Relaxed structures: WIr3Co2

A uniaxial stress strained WIr3Co2 along [001]. Positive strain is tensile. Indices refer to the conventional cell of the ordered crystal (C2/m). The atoms and the rest of the lattice relaxed, so that the only stress is the imposed one.

WIr3Co2 (C2/m), -0.75% uniaxial strain along [001], spin-polarized, relaxed in PBEsol (VASP):
{"group": "C2/m", "cell": {"a": 8.715, "b": 2.684, "c": 7.418, "beta": 114.36}, "sites": [["Co", "4i", 0.1656, 0, 0.3394], ["Ir", "2d", 0, 0.5, 0.5], ["Ir", "4i", 0.1673, 0, 0.8245], ["W", "2b", 0, 0.5, 0]]}

WIr3Co2 (C2/m), -1.5% uniaxial strain along [001], spin-polarized, relaxed in PBEsol (VASP):
{"group": "C2/m", "cell": {"a": 8.726, "b": 2.69, "c": 7.362, "beta": 114.11}, "sites": [["Co", "4i", 0.1651, 0, 0.3392], ["Ir", "2d", 0, 0.5, 0.5], ["Ir", "4i", 0.1678, 0, 0.8246], ["W", "2b", 0, 0.5, 0]]}

WIr3Co2 (C2/m), -2.25% uniaxial strain along [001], spin-polarized, relaxed in PBEsol (VASP):
{"group": "C2/m", "cell": {"a": 8.739, "b": 2.696, "c": 7.306, "beta": 113.85}, "sites": [["Co", "4i", 0.1646, 0, 0.3389], ["Ir", "2d", 0, 0.5, 0.5], ["Ir", "4i", 0.1684, 0, 0.8247], ["W", "2b", 0, 0.5, 0]]}

WIr3Co2 (C2/m), -2.25% uniaxial strain along [001], other dimensions held, spin-polarized, relaxed in PBEsol (VASP):
{"group": "C2/m", "cell": {"a": 8.672, "b": 2.678, "c": 7.306, "beta": 114.12}, "sites": [["Co", "4i", 0.1652, 0, 0.3396], ["Ir", "2d", 0, 0.5, 0.5], ["Ir", "4i", 0.1681, 0, 0.8247], ["W", "2b", 0, 0.5, 0]]}
